Relaxed structures: NbWMoSe6

Hydrostatic pressure was applied to NbWMoSe6. The atoms and the lattice relaxed at each pressure.

NbWMoSe6 (Cm), relaxed in rVV10:
{"group": "Cm", "cell": {"a": 13.022, "b": 3.416, "c": 10.202, "beta": 120.61}, "sites": [["Mo", "2a", 0.0568, 0.5, 0.1132], ["Nb", "2a", 0.3914, 0.5, 0.7815], ["Se", "2a", 0.065, 0.5, 0.8649], ["Se", "2a", 0.1603, 0.5, 0.5798], ["Se", "2a", 0.2264, 0, 0.1932], ["Se", "2a", 0.3292, 0, 0.922], ["Se", "2a", 0.391, 0.5, 0.5227], ["Se", "2a", 0.4948, 0.5, 0.2494], ["W", "2a", 0.2198, 0, 0.4396]]}

NbWMoSe6 (Cm), relaxed in HSE06+D3(BJ):
{"group": "Cm", "cell": {"a": 12.326, "b": 3.297, "c": 9.77, "beta": 119.85}, "sites": [["Mo", "2a", 0.0566, 0.5, 0.113], ["Nb", "2a", 0.3917, 0.5, 0.7815], ["Se", "2a", 0.0695, 0.5, 0.8642], ["Se", "2a", 0.1565, 0.5, 0.5816], ["Se", "2a", 0.2299, 0, 0.1915], ["Se", "2a", 0.3249, 0, 0.9229], ["Se", "2a", 0.3953, 0.5, 0.5219], ["Se", "2a", 0.4904, 0.5, 0.2498], ["W", "2a", 0.2199, 0, 0.4398]]}

NbWMoSe6 (Cm), at 1 GPa, relaxed in r2SCAN+D3(BJ):
{"group": "Cm", "cell": {"a": 12.708, "b": 3.352, "c": 9.986, "beta": 120.38}, "sites": [["Mo", "2a", 0.4432, 0, 0.8867], ["Nb", "2a", 0.1086, 0, 0.2187], ["Se", "2a", 0.0058, 0, 0.7504], ["Se", "2a", 0.1086, 0, 0.4777], ["Se", "2a", 0.1714, 0.5, 0.0776], ["Se", "2a", 0.273, 0.5, 0.807], ["Se", "2a", 0.3403, 0, 0.4201], ["Se", "2a", 0.4342, 0, 0.1351], ["W", "2a", 0.2802, 0.5, 0.5604]]}

NbWMoSe6 (Cm), at 1 GPa, relaxed in rVV10:
{"group": "Cm", "cell": {"a": 12.844, "b": 3.404, "c": 10.124, "beta": 120.24}, "sites": [["Mo", "2a", 0.4432, 0, 0.8868], ["Nb", "2a", 0.1087, 0, 0.2187], ["Se", "2a", 0.0069, 0, 0.7502], ["Se", "2a", 0.1073, 0, 0.4776], ["Se", "2a", 0.1725, 0.5, 0.0778], ["Se", "2a", 0.2719, 0.5, 0.8071], ["Se", "2a", 0.3413, 0, 0.4196], ["Se", "2a", 0.4334, 0, 0.1356], ["W", "2a", 0.2801, 0.5, 0.5602]]}

NbWMoSe6 (Cm), at 1 GPa, relaxed in HSE06+D3(BJ):
{"group": "Cm", "cell": {"a": 12.211, "b": 3.288, "c": 9.72, "beta": 119.66}, "sites": [["Mo", "2a", 0.4434, 0, 0.8871], ["Nb", "2a", 0.1083, 0, 0.2188], ["Se", "2a", 0.0109, 0, 0.75], ["Se", "2a", 0.1034, 0, 0.4782], ["Se", "2a", 0.1763, 0.5, 0.0771], ["Se", "2a", 0.2689, 0.5, 0.8085], ["Se", "2a", 0.3448, 0, 0.418], ["Se", "2a", 0.4293, 0, 0.136], ["W", "2a", 0.28, 0.5, 0.5599]]}

NbWMoSe6 (Cm), at 2 GPa, relaxed in r2SCAN+D3(BJ):
{"group": "Cm", "cell": {"a": 12.56, "b": 3.342, "c": 9.921, "beta": 120.06}, "sites": [["Mo", "2a", 0.4432, 0, 0.8868], ["Nb", "2a", 0.1087, 0, 0.2189], ["Se", "2a", 0.0072, 0, 0.75], ["Se", "2a", 0.1071, 0, 0.478], ["Se", "2a", 0.1728, 0.5, 0.0774], ["Se", "2a", 0.2717, 0.5, 0.8074], ["Se", "2a", 0.3417, 0, 0.4195], ["Se", "2a", 0.4328, 0, 0.1356], ["W", "2a", 0.2801, 0.5, 0.5602]]}

NbWMoSe6 (Cm), at 2 GPa, relaxed in rVV10:
{"group": "Cm", "cell": {"a": 12.704, "b": 3.393, "c": 10.057, "beta": 119.94}, "sites": [["Mo", "2a", 0.0568, 0.5, 0.1131], ["Nb", "2a", 0.3913, 0.5, 0.781], ["Se", "2a", 0.0678, 0.5, 0.8639], ["Se", "2a", 0.1574, 0.5, 0.581], ["Se", "2a", 0.2293, 0, 0.1925], ["Se", "2a", 0.3262, 0, 0.9225], ["Se", "2a", 0.3941, 0.5, 0.5221], ["Se", "2a", 0.4918, 0.5, 0.2502], ["W", "2a", 0.22, 0, 0.44]]}

NbWMoSe6 (Cm), at 2 GPa, relaxed in HSE06+D3(BJ):
{"group": "Cm", "cell": {"a": 12.117, "b": 3.278, "c": 9.675, "beta": 119.48}, "sites": [["Mo", "2a", 0.0565, 0.5, 0.1129], ["Nb", "2a", 0.3916, 0.5, 0.781], ["Se", "2a", 0.0715, 0.5, 0.8637], ["Se", "2a", 0.1543, 0.5, 0.5823], ["Se", "2a", 0.2321, 0, 0.1913], ["Se", "2a", 0.3227, 0, 0.923], ["Se", "2a", 0.3977, 0.5, 0.5217], ["Se", "2a", 0.4882, 0.5, 0.2502], ["W", "2a", 0.2201, 0, 0.4403]]}

NbWMoSe6 (Cm), at 3 GPa, relaxed in r2SCAN+D3(BJ):
{"group": "Cm", "cell": {"a": 12.436, "b": 3.332, "c": 9.864, "beta": 119.8}, "sites": [["Mo", "2a", 0.4432, 0, 0.8868], ["Nb", "2a", 0.1087, 0, 0.2191], ["Se", "2a", 0.0084, 0, 0.7497], ["Se", "2a", 0.1058, 0, 0.4782], ["Se", "2a", 0.1741, 0.5, 0.0772], ["Se", "2a", 0.2705, 0.5, 0.8076], ["Se", "2a", 0.3429, 0, 0.4191], ["Se", "2a", 0.4317, 0, 0.1359], ["W", "2a", 0.28, 0.5, 0.56]]}

NbWMoSe6 (Cm), at 3 GPa, relaxed in rVV10:
{"group": "Cm", "cell": {"a": 12.59, "b": 3.382, "c": 10.001, "beta": 119.72}, "sites": [["Mo", "2a", 0.4432, 0, 0.8869], ["Nb", "2a", 0.1087, 0, 0.2191], ["Se", "2a", 0.0093, 0, 0.7496], ["Se", "2a", 0.1048, 0, 0.4781], ["Se", "2a", 0.1749, 0.5, 0.0773], ["Se", "2a", 0.2696, 0.5, 0.8078], ["Se", "2a", 0.3437, 0, 0.4186], ["Se", "2a", 0.4311, 0, 0.1365], ["W", "2a", 0.28, 0.5, 0.5599]]}

NbWMoSe6 (Cm), at 3 GPa, relaxed in HSE06+D3(BJ):
{"group": "Cm", "cell": {"a": 12.041, "b": 3.269, "c": 9.635, "beta": 119.35}, "sites": [["Mo", "2a", 0.4435, 0, 0.8871], ["Nb", "2a", 0.1084, 0, 0.2192], ["Se", "2a", 0.0126, 0, 0.7496], ["Se", "2a", 0.1014, 0, 0.4784], ["Se", "2a", 0.1781, 0.5, 0.0769], ["Se", "2a", 0.2671, 0.5, 0.8089], ["Se", "2a", 0.3465, 0, 0.4173], ["Se", "2a", 0.4277, 0, 0.1366], ["W", "2a", 0.2799, 0.5, 0.5596]]}
